SnPb3F4Br4 (Cm)

This crystal was built from SnFBr (P21/m) by replacing 75% of the Sn by Pb in an ordered pattern.

rVV10: plane-wave DFT (our DFT code), gave the structure
HSE06: hybrid DFT (VASP), at the rVV10 geometry
DD-RSH-CAM: dielectric-dependent hybrid DFT (VASP), at the rVV10 geometry

Computing times, on virtual CPUs of a shared AMD EPYC server
Method | k-points | One run
rVV10 (our DFT code) | 5×4×4 | 59 s on 1 CPU
DD-RSH-CAM (VASP) | 3×2×2 | not given
HSE06 (VASP) | 3×2×2 | not given
One run is the wall time to compute the 12-atom cell from scratch, at fixed geometry with those k-points, plus any analysis of its bands, orbitals and charges, which differs between methods. One run of DD-RSH-CAM (VASP) leaves out the run for its permittivity.

Spin-orbit coupling is left out of the properties listed below, though the crystal holds Pb. The formation energy's elemental references include the Br2 molecule. DD-RSH-CAM is a range-separated dielectric-dependent hybrid on PBE, with full exact exchange at short range and a share 1/ε∞ at long range. Its range is here the published mean, and isn't fitted. By the cell's electronic permittivity in r2SCAN, 1/ε∞ is 21.7%. The geometry comes from the rVV10 functional, which tends to make lattice constants too large, by up to about 3%.

Property | Method and value
Band gap (eV) | rVV10 gives 2.41, HSE06 gives 3.33, DD-RSH-CAM gives 4.03
Formation energy (eV/atom) | rVV10 gives −1.811
Volume per atom (Å³) | rVV10 gives 26.87
Bulk modulus (GPa) | rVV10 gives 24

In rVV10 the gap is direct in this ordered cell; the valence edge is mainly Br p and Sn s; the conduction edge is mainly Pb p and Sn p. r2SCAN+rVV10 in our DFT code has no result, as its relaxation didn't settle in 14 steps.

At 0 K, rVV10 finds no imaginary vibration at the zone centre.

data_SnPb3F4Br4
_symmetry_space_group_name_H-M 'Cm'
_symmetry_Int_Tables_number 8
_cell_length_a 12.234
_cell_length_b 9.014
_cell_length_c 6.611
_cell_angle_alpha 90
_cell_angle_beta 117.8
_cell_angle_gamma 90
loop_
_atom_site_label
_atom_site_fract_x
_atom_site_fract_y
_atom_site_fract_z
F1 0.6599 0 0.1249
F2 0.1516 0 0.1163
F3 0.0923 0.2446 0.8722
Br1 0.8045 0 0.7116
Br2 0.3003 0 0.7036
Br3 0.4463 0.2386 0.2857
Pb1 0.5522 0 0.7098
Sn1 0.0592 0 0.7374
Pb2 0.1975 0.2532 0.2903